Computed properties of HfGeSi2O8 (C2)

HfGeSi2O8 was derived from SnGeSi2O8 (C2; itself made from SiO2 by substitution) by replacing Sn by Hf.

How was it computed?
The geometry is from PBEsol (VASP, 520 eV cutoff) under symmetry constraints. Single-point runs followed with the hybrid HSE06@PBE (GPAW). Values from the machine-learned potential SevenNet-l3i5+D3(BJ) follow a separate relaxation.

Computing times, on virtual CPUs of a shared server
Method | k-points | One run
PBEsol (VASP) | 5×5×4 | not given
HSE06@PBE (GPAW) | 3×3×2 | 2.1 min on 4 CPUs
SevenNet-l3i5+D3(BJ) | n/a | 1.3 s on 1 CPU
One run is the wall time to compute the 12-atom cell from scratch, at fixed geometry with those k-points, plus any analysis of its bands, orbitals and charges, which differs between methods.

Where are the atoms?
The crystal is monoclinic (C2). Its primitive cell in POSCAR format:
HfGeSi2O8
1.0
0.0132 -5.2856 -0.0252
5.2857 -0.0052 -0.0252
-0.0445 0.0445 7.4081
O Si Ge Hf
8 2 1 1
Direct
0.8557 0.7573 0.0864
0.1197 0.2277 0.565
0.7723 0.8803 0.435
0.2679 0.6013 0.7897
0.2427 0.1443 0.9136
0.3987 0.7321 0.2103
0.6006 0.2549 0.6795
0.7451 0.3994 0.3205
0.6938 0.6946 0.2662
0.3054 0.3062 0.7338
0.8033 0.1967 0.5
0.1948 0.8052 0

What does the calculation predict?
Property | Method and value
Band gap (eV) | PBEsol gives 4.54, HSE06@PBE gives 6.40
Formation energy (eV/atom) | PBEsol gives −2.671, SevenNet-l3i5+D3(BJ) gives −2.606
Volume per atom (Å³) | PBEsol gives 17.25, SevenNet-l3i5+D3(BJ) gives 15.88
Bulk modulus (GPa) | SevenNet-l3i5+D3(BJ) gives 11
Harmonic-mean electron mass (m_e) | PBEsol gives 0.620

In PBEsol the gap is direct; the valence edge is mainly O p; the conduction edge is mainly O s and Ge s.

What is known of its stability?
At 0 K, SevenNet-l3i5+D3(BJ) finds no imaginary vibration in a supercell of 48 atoms.